Relaxed structures: Be2Ge2PSbAs2

In Be2Ge2PSbAs2, a fraction x of the Ge atoms was replaced by Si. Every composition used one cell of 16 atoms with 4 of these sites, and the atoms and the lattice relaxed.

Be2Ge2PSbAs2 (P1), relaxed in r2SCAN (VASP):
16
Lattice="-6.1014 -2.7492 0.0429 -3.6531 2.7415 -4.8809 2.4371 -5.4811 -4.9185" pbc="T T T"
As -4.713 -4.179 -8.49
Ge -6.701 -2.868 -7.92
P -2.442 -1.502 -7.42
Be -4.25 -5.725 -6.843
As 0.131 -4.246 -6.165
As -6.077 -1.469 -5.978
Ge -1.691 -2.774 -5.539
Sb -3.855 -4.14 -5.028
Sb -3.702 1.327 -4.675
Be 0.495 -5.388 -4.276
Be -5.523 -2.67 -4.066
As -1.242 -1.232 -3.673
Be -3.102 -0.188 -2.842
P -4.909 -1.317 -2.527
Ge -0.568 -2.801 -1.934
Ge -4.287 -2.604 -0.719

Be2Ge2PSbAs2 (P1), relaxed in PBEsol (VASP):
16
Lattice="-6.0794 -2.7403 0.0448 -3.6353 2.7261 -4.8543 2.4272 -5.4572 -4.8971" pbc="T T T"
As -4.669 -4.17 -8.438
Ge -6.67 -2.866 -7.881
P -2.435 -1.507 -7.393
Be -4.234 -5.706 -6.814
As 0.145 -4.239 -6.14
As -6.049 -1.475 -5.933
Ge -1.685 -2.766 -5.514
Sb -3.857 -4.124 -5.017
Sb -3.69 1.319 -4.629
Be 0.49 -5.366 -4.25
Be -5.507 -2.662 -4.046
As -1.243 -1.207 -3.656
Be -3.089 -0.194 -2.821
P -4.893 -1.302 -2.528
Ge -0.567 -2.788 -1.922
Ge -4.27 -2.591 -0.716

Be4SiGe3P2Sb2As4 (P1), relaxed in PBEsol (VASP):
16
Lattice="-6.0647 -2.7361 0.0463 -3.6216 2.7141 -4.831 2.4184 -5.4393 -4.8773" pbc="T T T"
As -4.648 -4.163 -8.397
Ge -6.643 -2.868 -7.838
P -2.408 -1.531 -7.325
Be -4.23 -5.689 -6.772
As 0.098 -4.184 -6.099
As -6.03 -1.48 -5.898
Si -1.678 -2.747 -5.498
Sb -3.806 -4.092 -5
Sb -3.684 1.317 -4.615
Be 0.482 -5.34 -4.227
Be -5.492 -2.673 -4.03
As -1.246 -1.239 -3.68
Be -3.081 -0.194 -2.812
P -4.888 -1.303 -2.519
Ge -0.566 -2.793 -1.92
Ge -4.26 -2.584 -0.712

Be2SiGePSbAs2 (P1), relaxed in PBEsol (VASP):
16
Lattice="-6.0447 -2.7295 0.0455 -3.6072 2.7009 -4.8138 2.4068 -5.4193 -4.862" pbc="T T T"
As -4.651 -4.178 -8.412
Ge -6.632 -2.861 -7.814
P -2.411 -1.537 -7.303
Be -4.211 -5.675 -6.754
As 0.101 -4.169 -6.079
As -6.044 -1.448 -5.868
Si -1.673 -2.739 -5.478
Sb -3.802 -4.077 -4.991
Sb -3.629 1.329 -4.609
Be 0.48 -5.334 -4.222
Be -5.474 -2.659 -4.01
As -1.242 -1.227 -3.671
Be -3.07 -0.196 -2.795
P -4.851 -1.342 -2.458
Ge -0.569 -2.774 -1.914
Si -4.24 -2.576 -0.709

Be4Si3GeP2Sb2As4 (P1), relaxed in PBEsol (VASP):
16
Lattice="-6.022 -2.7252 0.0453 -3.5912 2.6914 -4.7998 2.3935 -5.4014 -4.8466" pbc="T T T"
As -4.641 -4.172 -8.388
Ge -6.611 -2.846 -7.789
P -2.438 -1.497 -7.256
Be -4.203 -5.663 -6.739
As 0.092 -4.156 -6.065
As -5.98 -1.422 -5.861
Si -1.673 -2.729 -5.452
Sb -3.795 -4.066 -4.981
Sb -3.623 1.301 -4.632
Be 0.472 -5.312 -4.202
Be -5.457 -2.653 -3.999
As -1.214 -1.267 -3.613
Be -3.05 -0.197 -2.797
P -4.829 -1.333 -2.457
Si -0.568 -2.778 -1.904
Si -4.221 -2.573 -0.719

Be2Si2PSbAs2 (P1), relaxed in PBEsol (VASP):
16
Lattice="-5.9985 -2.7088 0.0393 -3.586 2.6842 -4.7883 2.3858 -5.3829 -4.8296" pbc="T T T"
As -4.678 -4.123 -8.348
Si -6.596 -2.834 -7.759
P -2.392 -1.462 -7.246
Be -4.189 -5.626 -6.717
As 0.096 -4.145 -6.047
As -5.973 -1.44 -5.886
Si -1.657 -2.717 -5.437
Sb -3.762 -4.074 -4.931
Sb -3.63 1.292 -4.619
Be 0.469 -5.285 -4.182
Be -5.432 -2.641 -4.004
As -1.21 -1.255 -3.606
Be -3.041 -0.196 -2.79
P -4.821 -1.322 -2.462
Si -0.561 -2.769 -1.911
Si -4.215 -2.56 -0.724
